Relaxed structures: Cu2InGaO4

In Cu2InGaO4, every In atom was replaced by Al or Sc. Each began in the structure of Cu2InGaO4, and the atoms and the lattice relaxed within its symmetry.

Cu2InGaO4 (P-3m1), relaxed in BLYP (SIESTA):
{"group": "P-3m1", "cell": {"a": 3.256, "c": 11.788}, "sites": [["Cu", "2d", "1/3", "2/3", 0.2421], ["Ga", "1a", 0, 0, 0], ["In", "1b", 0, 0, 0.5], ["O", "2d", "1/3", "2/3", 0.0824], ["O", "2d", "1/3", "2/3", 0.4018]]}

Cu2AlGaO4 (P-3m1), relaxed in BLYP (SIESTA):
{"group": "P-3m1", "cell": {"a": 2.993, "c": 11.619}, "sites": [["Al", "1b", 0, 0, 0.5], ["Cu", "2d", "1/3", "2/3", 0.2536], ["Ga", "1a", 0, 0, 0], ["O", "2d", "1/3", "2/3", 0.0904], ["O", "2d", "1/3", "2/3", 0.4175]]}

Cu2ScGaO4 (P-3m1), relaxed in AM05 (VASP):
{"group": "P-3m1", "cell": {"a": 3.098, "c": 11.393}, "sites": [["Cu", "2d", "1/3", "2/3", 0.2467], ["Ga", "1a", 0, 0, 0], ["O", "2d", "1/3", "2/3", 0.0851], ["O", "2d", "1/3", "2/3", 0.4066], ["Sc", "1b", 0, 0, 0.5]]}

Cu2ScGaO4 (P-3m1), relaxed in BLYP (SIESTA):
{"group": "P-3m1", "cell": {"a": 3.181, "c": 11.645}, "sites": [["Cu", "2d", "1/3", "2/3", 0.2475], ["Ga", "1a", 0, 0, 0], ["O", "2d", "1/3", "2/3", 0.0854], ["O", "2d", "1/3", "2/3", 0.4087], ["Sc", "1b", 0, 0, 0.5]]}
